Relaxed structures: Mo3VS7Se

Shear strain was applied to Mo3VS7Se between [001] and [010]. The strain is the decrease of the right angle between them, in hundredths of a radian. Indices refer to the conventional cell of the ordered crystal (Cm). Only the atoms relaxed in the strained cells.

Mo3VS7Se (Cm), +1.12% shear strain between [001] and [010], relaxed in PBE+D3(BJ):
12
Lattice="0.0177 3.1638 0 -5.4815 -0.0307 0 2.7184 -1.5666 11.9907" pbc="T T T"
S -3.66 -0.025 1.41
S -0.915 1.572 1.411
Mo -1.834 -0.011 2.97
Mo -4.568 1.555 2.968
S -3.661 -0.025 4.525
S -0.913 1.572 4.532
Se 0.951 1.593 7.392
S -1.869 -0.007 7.521
V 1.843 0.012 9.059
Mo -0.936 1.576 9.056
S 0.955 1.593 10.51
S -1.865 -0.006 10.59

Mo3VS7Se (Cm), +2.25% shear strain between [001] and [010], relaxed in PBE+D3(BJ):
12
Lattice="0.0356 3.1638 0 -5.4815 -0.0617 0 2.7095 -1.5512 11.9907" pbc="T T T"
S -3.659 -0.05 1.41
S -0.906 1.562 1.411
Mo -1.834 -0.022 2.97
Mo -4.559 1.529 2.968
S -3.661 -0.051 4.525
S -0.904 1.562 4.532
Se 0.959 1.603 7.392
S -1.869 -0.013 7.521
V 1.843 0.025 9.059
Mo -0.927 1.57 9.056
S 0.964 1.604 10.51
S -1.865 -0.012 10.59

Mo3VS7Se (Cm), +3.38% shear strain between [001] and [010], relaxed in PBE+D3(BJ):
12
Lattice="0.0535 3.1638 0 -5.4815 -0.0926 0 2.7005 -1.5358 11.9907" pbc="T T T"
S -3.659 -0.076 1.41
S -0.897 1.552 1.411
Mo -1.834 -0.034 2.97
Mo -4.55 1.502 2.968
S -3.661 -0.076 4.525
S -0.895 1.552 4.532
Se 0.968 1.614 7.392
S -1.869 -0.02 7.521
V 1.843 0.037 9.059
Mo -0.918 1.563 9.056
S 0.973 1.615 10.51
S -1.865 -0.018 10.59
